Relaxed structures: PtCoO2

In PtCoO2, one Co atom in 7 was replaced by Si, Mn or Mo. All runs used one cell of 28 atoms, in which the atoms and the lattice relaxed.

Si substituting for Co in PtCoO2 (R-3m), 1 in 7, relaxed in r2SCAN:
{"group": "R-3", "cell": {"a": 7.464, "c": 17.809}, "sites": [["Co", "18f", 0.0482, 0.8092, 0.6667], ["O", "6c", 0, 0, 0.3874], ["O", "18f", 0.0451, 0.8222, 0.0534], ["O", "18f", 0.0483, 0.8098, 0.2793], ["Pt", "3b", 0, 0, 0.5], ["Pt", "18f", 0.049, 0.8128, 0.1677], ["Si", "3a", 0, 0, 0]]}

Si substituting for Co in PtCoO2 (R-3m), 1 in 7, relaxed in PBEsol:
{"group": "R-3", "cell": {"a": 7.432, "c": 17.73}, "sites": [["Co", "18f", 0.048, 0.8092, 0.6667], ["O", "6c", 0, 0, 0.3875], ["O", "18f", 0.0454, 0.8211, 0.0539], ["O", "18f", 0.0481, 0.8097, 0.2792], ["Pt", "3b", 0, 0, 0.5], ["Pt", "18f", 0.0489, 0.8126, 0.1679], ["Si", "3a", 0, 0, 0]]}

Mn substituting for Co in PtCoO2 (R-3m), 1 in 7, spin-polarized, relaxed in r2SCAN:
{"group": "R-3", "cell": {"a": 7.503, "c": 17.879}, "sites": [["Co", "18f", 0.0462, 0.236, 0.6665], ["Mn", "3a", 0, 0, 0], ["O", "6c", 0, 0, 0.3879], ["O", "18f", 0.0473, 0.2376, 0.2794], ["O", "18f", 0.0483, 0.2436, 0.0557], ["Pt", "3b", 0, 0, 0.5], ["Pt", "18f", 0.0473, 0.2401, 0.1675]]}

Mn substituting for Co in PtCoO2 (R-3m), 1 in 7, spin-polarized, relaxed in PBEsol (doubtful):
{"group": "R-3", "cell": {"a": 7.443, "c": 17.784}, "sites": [["Co", "18f", 0.0475, 0.8098, 0.6666], ["Mn", "3a", 0, 0, 0], ["O", "6c", 0, 0, 0.3879], ["O", "18f", 0.0476, 0.8085, 0.0555], ["O", "18f", 0.0479, 0.8099, 0.2791], ["Pt", "3b", 0, 0, 0.5], ["Pt", "18f", 0.0478, 0.8091, 0.1675]]}

Mo substituting for Co in PtCoO2 (R-3m), 1 in 7, spin-polarized, relaxed in r2SCAN:
{"group": "R-3", "cell": {"a": 7.563, "c": 17.936}, "sites": [["Co", "18f", 0.0439, 0.2328, 0.6665], ["Mo", "3a", 0, 0, 0], ["O", "6c", 0, 0, 0.388], ["O", "18f", 0.0469, 0.2371, 0.2795], ["O", "18f", 0.0503, 0.2548, 0.0564], ["Pt", "3b", 0, 0, 0.5], ["Pt", "18f", 0.0472, 0.2432, 0.1679]]}

Mo substituting for Co in PtCoO2 (R-3m), 1 in 7, spin-polarized, relaxed in PBEsol:
{"group": "R-3", "cell": {"a": 7.494, "c": 17.95}, "sites": [["Co", "18f", 0.0455, 0.8107, 0.6664], ["Mo", "3a", 0, 0, 0], ["O", "6c", 0, 0, 0.3883], ["O", "18f", 0.0476, 0.8102, 0.2795], ["O", "18f", 0.0493, 0.7985, 0.0578], ["Pt", "3b", 0, 0, 0.5], ["Pt", "18f", 0.0475, 0.8053, 0.1687]]}
